Relaxed structures: Cd3Zn5S5Se3

One point defect at a time was put into Cd3Zn5S5Se3: Cd-on-Zn antisite (site 3 of 5); Zn vacancy (site 4 of 5); Cu interstitial. The perfect cell has 32 atoms. Its lattice was held, and the atoms relaxed.

Cd3Zn5S5Se3 (Cm), relaxed in r2SCAN:
{"group": "Cm", "cell": {"a": 27.174, "b": 3.976, "c": 6.969, "beta": 104.35}, "sites": [["Cd", "2a", 0.0074, 0.5, 0.8454], ["Cd", "2a", 0.2437, 0.5, 0.0775], ["Cd", "2a", 0.3789, 0, 0.0269], ["S", "2a", 0.1036, 0.5, 0.9424], ["S", "2a", 0.215, 0, 0.8566], ["S", "2a", 0.2168, 0.5, 0.4013], ["S", "2a", 0.3385, 0, 0.6569], ["S", "2a", 0.4745, 0, 0.1544], ["Se", "2a", 0.0933, 0, 0.4308], ["Se", "2a", 0.3426, 0.5, 0.1883], ["Se", "2a", 0.4639, 0.5, 0.6224], ["Zn", "2a", 0.1271, 0, 0.7959], ["Zn", "2a", 0.1275, 0.5, 0.297], ["Zn", "2a", 0.2481, 0, 0.5772], ["Zn", "2a", 0.3699, 0.5, 0.5452], ["Zn", "2a", 0.4993, 0.5, 0.3318]]}

Cd3Zn5S5Se3 (Cm), relaxed in PBEsol:
{"group": "Cm", "cell": {"a": 26.987, "b": 3.948, "c": 6.915, "beta": 104.42}, "sites": [["Cd", "2a", 0.0075, 0.5, 0.8454], ["Cd", "2a", 0.2438, 0.5, 0.0776], ["Cd", "2a", 0.3788, 0, 0.0275], ["S", "2a", 0.1034, 0.5, 0.9418], ["S", "2a", 0.215, 0, 0.8573], ["S", "2a", 0.217, 0.5, 0.4012], ["S", "2a", 0.3386, 0, 0.6579], ["S", "2a", 0.4743, 0, 0.153], ["Se", "2a", 0.0933, 0, 0.4301], ["Se", "2a", 0.3426, 0.5, 0.189], ["Se", "2a", 0.4641, 0.5, 0.6221], ["Zn", "2a", 0.1268, 0, 0.7958], ["Zn", "2a", 0.1276, 0.5, 0.2962], ["Zn", "2a", 0.2482, 0, 0.5774], ["Zn", "2a", 0.3701, 0.5, 0.5472], ["Zn", "2a", 0.4992, 0.5, 0.3304]]}

Cd3Zn5S5Se3 (Cm), relaxed in r2SCAN+D3(BJ)-ATM:
{"group": "Cm", "cell": {"a": 27.074, "b": 3.958, "c": 6.94, "beta": 104.31}, "sites": [["Cd", "2a", 0.0076, 0.5, 0.8455], ["Cd", "2a", 0.2437, 0.5, 0.0776], ["Cd", "2a", 0.379, 0, 0.026], ["S", "2a", 0.1037, 0.5, 0.9429], ["S", "2a", 0.215, 0, 0.8564], ["S", "2a", 0.2168, 0.5, 0.4014], ["S", "2a", 0.3384, 0, 0.6564], ["S", "2a", 0.4745, 0, 0.1544], ["Se", "2a", 0.0932, 0, 0.4312], ["Se", "2a", 0.3426, 0.5, 0.188], ["Se", "2a", 0.4638, 0.5, 0.6226], ["Zn", "2a", 0.127, 0, 0.7961], ["Zn", "2a", 0.1275, 0.5, 0.2974], ["Zn", "2a", 0.2481, 0, 0.5769], ["Zn", "2a", 0.3699, 0.5, 0.5451], ["Zn", "2a", 0.4993, 0.5, 0.3321]]}

A neutral Cd-on-Zn antisite (site 3 of 5) in Cd3Zn5S5Se3 (Cm), 32-atom cell, relaxed in r2SCAN:
32
Lattice="0 7.9515 0 1.81 3.9757 -6.7294 -11.8373 -1.9879 -6.67" pbc="T T T"
Cd -10.144 3.999 -12.285
Cd -10.16 7.928 -12.294
S -7.698 4.078 -11.699
S -7.712 7.847 -11.704
Cd -7.417 1.983 -10.31
Zn -7.387 5.966 -10.332
S -5.2 5.969 -9.559
S -5.036 9.935 -9.524
Se -8.844 5.962 -8.324
Se -8.951 1.989 -8.217
Zn -4.881 1.99 -7.213
Zn -4.914 5.962 -7.238
Zn -8.27 0 -6.975
Zn -8.269 3.975 -6.97
S -2.635 5.96 -6.564
S -2.61 1.991 -6.544
S -5.973 3.973 -6.479
S -5.973 7.955 -6.484
Zn -2.058 3.981 -5.394
Zn -2.085 7.946 -5.399
Se 0.302 3.979 -4.674
Se 0.262 7.948 -4.663
Cd -5.92 0.027 -3.951
Cd -5.889 3.949 -3.946
Se -3.356 3.965 -3.366
Se -3.386 7.963 -3.376
Zn 0.523 3.98 -2.24
Zn 0.586 7.947 -2.24
Cd -2.834 1.978 -1.787
Cd -2.865 5.974 -1.807
S -0.345 1.976 -1.394
S -0.366 5.975 -1.402

A neutral Cd-on-Zn antisite (site 3 of 5) in Cd3Zn5S5Se3 (Cm), 32-atom cell, relaxed in PBEsol:
32
Lattice="0 7.8953 0 1.7914 3.9476 -6.6792 -11.7523 -1.9738 -6.6301" pbc="T T T"
Cd -10.073 3.971 -12.202
Cd -10.089 7.872 -12.212
S -7.651 4.047 -11.618
S -7.666 7.793 -11.624
Zn -7.343 5.924 -10.265
Cd -7.373 1.968 -10.243
S -5.166 5.928 -9.498
S -5.01 9.865 -9.465
Se -8.785 5.92 -8.267
Se -8.892 1.975 -8.161
Zn -4.848 1.976 -7.166
Zn -4.879 5.92 -7.19
Zn -8.21 -0.001 -6.928
Zn -8.209 3.949 -6.923
S -2.593 1.977 -6.502
S -2.617 5.918 -6.52
S -5.927 3.945 -6.434
S -5.928 7.899 -6.44
Zn -2.039 3.952 -5.364
Zn -2.066 7.889 -5.369
Se 0.3 3.951 -4.637
Se 0.26 7.892 -4.624
Cd -5.878 0.027 -3.928
Cd -5.846 3.922 -3.922
Se -3.362 7.908 -3.356
Se -3.331 3.936 -3.346
Zn 0.51 3.952 -2.219
Zn 0.574 7.892 -2.216
Cd -2.814 1.964 -1.778
Cd -2.846 5.932 -1.799
S -0.35 1.963 -1.378
S -0.372 5.933 -1.387

A neutral Cd-on-Zn antisite (site 3 of 5) in Cd3Zn5S5Se3 (Cm), 32-atom cell, relaxed in r2SCAN+D3(BJ)-ATM:
32
Lattice="0 7.9159 0 1.8044 3.9579 -6.7012 -11.7961 -1.979 -6.6408" pbc="T T T"
Cd -10.102 3.981 -12.231
Cd -10.119 7.893 -12.24
S -7.665 4.06 -11.652
S -7.68 7.811 -11.657
Cd -7.389 1.974 -10.266
Zn -7.361 5.94 -10.288
S -5.182 5.943 -9.515
S -5.017 9.89 -9.482
Se -8.816 5.935 -8.292
Se -8.924 1.981 -8.185
Zn -4.863 1.981 -7.179
Zn -4.896 5.936 -7.204
Zn -8.24 0 -6.95
Zn -8.239 3.958 -6.945
S -2.605 1.983 -6.512
S -5.952 3.955 -6.454
S -2.629 5.933 -6.533
S -5.952 7.919 -6.459
Zn -2.05 3.964 -5.37
Zn -2.078 7.91 -5.374
Se 0.3 3.961 -4.657
Se 0.26 7.912 -4.646
Cd -5.9 0.028 -3.937
Cd -5.869 3.93 -3.931
Se -3.376 7.928 -3.359
Se -3.344 3.947 -3.349
Zn 0.519 3.962 -2.234
Zn 0.583 7.912 -2.233
Cd -2.823 1.969 -1.771
Cd -2.856 5.948 -1.791
S -0.343 1.967 -1.388
S -0.365 5.949 -1.397

A neutral Zn vacancy (site 4 of 5) in Cd3Zn5S5Se3 (Cm), 32-atom cell, spin-polarized, relaxed in r2SCAN:
31
Lattice="0 7.9515 0 1.81 3.9757 -6.7294 -11.8373 -1.9879 -6.67" pbc="T T T"
Cd -10.114 3.974 -12.273
Cd -10.141 7.952 -12.256
S -7.685 3.973 -11.62
S -7.699 7.953 -11.62
Zn -7.32 1.984 -10.312
Zn -7.357 5.965 -10.329
S -5.154 5.963 -9.595
S -5.209 9.939 -9.471
Zn -11.217 1.982 -8.888
Se -8.833 1.984 -8.298
Se -8.858 5.967 -8.341
Zn -4.969 5.961 -7.245
Zn -8.238 -0.026 -6.942
Zn -8.252 4.003 -6.941
S -2.596 1.993 -6.579
S -2.634 5.962 -6.57
S -6.014 4.04 -6.48
S -6.002 7.888 -6.479
Zn -2.089 8.002 -5.458
Zn -2.077 3.927 -5.449
Se 0.276 7.938 -4.667
Se 0.288 3.988 -4.646
Cd -5.98 -0.078 -3.973
Cd -5.984 4.053 -3.975
Se -3.399 4.001 -3.396
Se -3.397 7.927 -3.396
Zn 0.589 7.958 -2.245
Cd -2.873 1.99 -1.821
Cd -2.82 5.962 -1.742
S -0.358 1.988 -1.392
S -0.311 5.964 -1.382

A neutral Zn vacancy (site 4 of 5) in Cd3Zn5S5Se3 (Cm), 32-atom cell, spin-polarized, relaxed in PBEsol:
31
Lattice="0 7.8953 0 1.7914 3.9476 -6.6792 -11.7523 -1.9738 -6.6301" pbc="T T T"
Cd -10.045 3.949 -12.191
Cd -10.066 7.898 -12.173
S -7.636 3.942 -11.538
S -7.646 7.896 -11.537
Zn -7.305 5.921 -10.259
Zn -7.267 1.969 -10.24
S -5.112 5.92 -9.531
S -5.167 9.869 -9.386
Zn -11.143 1.967 -8.828
Se -8.795 5.924 -8.28
Se -8.773 1.969 -8.24
Zn -4.947 5.918 -7.185
Zn -8.171 -0.028 -6.889
Zn -8.184 3.974 -6.889
S -2.618 1.979 -6.55
S -2.622 5.919 -6.526
S -5.953 3.98 -6.446
S -5.942 7.862 -6.445
Zn -2.062 3.894 -5.422
Zn -2.074 7.951 -5.432
Se 0.282 3.961 -4.613
Se 0.27 7.887 -4.633
Cd -5.938 -0.084 -3.957
Cd -5.943 4.032 -3.96
Se -3.38 3.979 -3.377
Se -3.376 7.866 -3.375
Zn 0.579 7.905 -2.223
Cd -2.863 1.976 -1.817
Cd -2.801 5.92 -1.725
S -0.37 1.975 -1.378
S -0.316 5.923 -1.367

A neutral Zn vacancy (site 4 of 5) in Cd3Zn5S5Se3 (Cm), 32-atom cell, spin-polarized, relaxed in r2SCAN+D3(BJ)-ATM:
31
Lattice="0 7.9159 0 1.8044 3.9579 -6.7012 -11.7961 -1.979 -6.6408" pbc="T T T"
Cd -10.073 3.955 -12.216
Cd -10.096 7.918 -12.197
S -7.651 3.953 -11.57
S -7.661 7.919 -11.569
Zn -7.288 1.976 -10.259
Zn -7.329 5.938 -10.283
S -5.132 5.936 -9.552
S -5.183 9.896 -9.409
Zn -11.185 1.974 -8.852
Se -8.807 1.976 -8.265
Se -8.827 5.94 -8.305
Zn -4.954 5.935 -7.209
Zn -8.203 -0.024 -6.915
Zn -8.215 3.982 -6.914
S -2.615 1.983 -6.559
S -5.981 4.004 -6.46
S -2.628 5.935 -6.542
S -5.971 7.872 -6.461
Zn -2.074 3.905 -5.431
Zn -2.083 7.969 -5.44
Se 0.272 7.903 -4.652
Se 0.281 3.97 -4.631
Cd -5.96 -0.079 -3.961
Cd -5.965 4.038 -3.962
Se -3.389 3.984 -3.382
Se -3.386 7.891 -3.382
Zn 0.585 7.921 -2.237
Cd -2.862 1.981 -1.809
Cd -2.814 5.935 -1.726
S -0.358 1.978 -1.384
S -0.315 5.938 -1.373

A neutral Cu interstitial in Cd3Zn5S5Se3 (Cm), 32-atom cell, relaxed in r2SCAN:
33
Lattice="0 7.9515 0 1.81 3.9757 -6.7294 -11.8373 -1.9879 -6.67" pbc="T T T"
Cd -10.01 7.957 -12.459
Cd -10.194 3.975 -12.388
S -7.778 3.972 -11.647
S -7.686 7.953 -11.638
Zn -7.425 5.948 -10.36
Zn -7.437 2 -10.349
S -5.242 5.958 -9.601
S -5.27 9.939 -9.566
Zn -11.198 1.944 -8.98
Se -8.862 5.985 -8.359
Se -8.841 1.962 -8.318
Zn -5.017 5.961 -7.286
Zn -5.198 1.981 -7.241
Zn -8.342 -0.026 -6.951
Zn -8.351 3.997 -7.006
S -2.722 5.968 -6.664
S -2.965 1.994 -6.474
S -6.085 4.015 -6.47
S -6.075 7.904 -6.444
Cu -0.767 9.949 -5.762
Zn -2.292 4.059 -5.415
Zn -2.296 7.881 -5.419
Se 0.213 3.979 -4.719
Se 0.207 7.953 -4.736
Cd -5.94 -0.017 -3.909
Cd -5.966 3.986 -3.932
Se -3.445 4.073 -3.317
Se -3.422 7.866 -3.308
Zn 0.612 7.987 -2.324
Cd -2.868 2 -1.888
Cd -2.768 5.962 -1.627
S -0.184 5.955 -1.568
S -0.363 1.987 -1.482

A neutral Cu interstitial in Cd3Zn5S5Se3 (Cm), 32-atom cell, relaxed in PBEsol:
33
Lattice="0 7.8953 0 1.7914 3.9476 -6.6792 -11.7523 -1.9738 -6.6301" pbc="T T T"
Cd -10.077 3.946 -12.321
Cd -9.927 7.894 -12.25
S -7.701 3.949 -11.567
S -7.605 7.9 -11.534
Zn -7.4 2 -10.275
Zn -7.39 5.901 -10.281
S -5.212 5.914 -9.536
S -5.231 9.877 -9.516
Se -8.808 1.967 -8.264
Se -8.822 5.933 -8.291
Zn -5.134 1.976 -7.215
Zn -4.976 5.92 -7.24
Zn -8.282 -0.016 -6.916
Zn -8.284 3.967 -6.947
S -2.689 5.919 -6.654
S -2.85 1.971 -6.538
S -6.022 3.982 -6.43
S -6.015 7.862 -6.427
Cu -0.765 9.872 -5.609
Zn -2.239 4.038 -5.411
Zn -2.238 7.803 -5.415
Se 0.218 3.987 -4.666
Se 0.214 7.855 -4.676
Cd -5.924 -0.007 -3.917
Cd -5.949 3.956 -3.917
Se -3.43 4.017 -3.345
Se -3.412 7.821 -3.34
Zn 0.584 3.939 -2.25
Zn 0.572 7.902 -2.264
Cd -2.846 1.976 -1.905
Cd -2.812 5.914 -1.689
S -0.381 1.973 -1.475
S -0.3 5.921 -1.432

A neutral Cu interstitial in Cd3Zn5S5Se3 (Cm), 32-atom cell, relaxed in r2SCAN+D3(BJ)-ATM:
33
Lattice="0 7.9159 0 1.8044 3.9579 -6.7012 -11.7961 -1.979 -6.6408" pbc="T T T"
Cd -9.974 7.921 -12.404
Cd -10.152 3.957 -12.336
S -7.747 3.953 -11.597
S -7.657 7.917 -11.587
Zn -7.412 1.991 -10.304
Zn -7.399 5.921 -10.317
S -5.223 5.931 -9.559
S -5.252 9.894 -9.521
Zn -11.157 1.934 -8.941
Se -8.81 1.953 -8.282
Se -8.832 5.96 -8.326
Zn -4.997 5.934 -7.254
Zn -5.185 1.972 -7.205
Zn -8.325 3.98 -6.976
Zn -8.313 -0.027 -6.92
S -2.711 5.941 -6.64
S -2.963 1.986 -6.447
S -6.066 4 -6.442
S -6.054 7.865 -6.414
Cu -0.765 9.905 -5.735
Zn -2.281 4.041 -5.395
Zn -2.287 7.846 -5.4
Se 0.213 3.965 -4.7
Se 0.206 7.912 -4.718
Cd -5.916 -0.019 -3.889
Cd -5.943 3.968 -3.915
Se -3.431 4.057 -3.304
Se -3.406 7.83 -3.294
Zn 0.61 7.951 -2.317
Cd -2.856 1.993 -1.878
Cd -2.76 5.936 -1.614
S -0.183 5.929 -1.562
S -0.361 1.978 -1.479
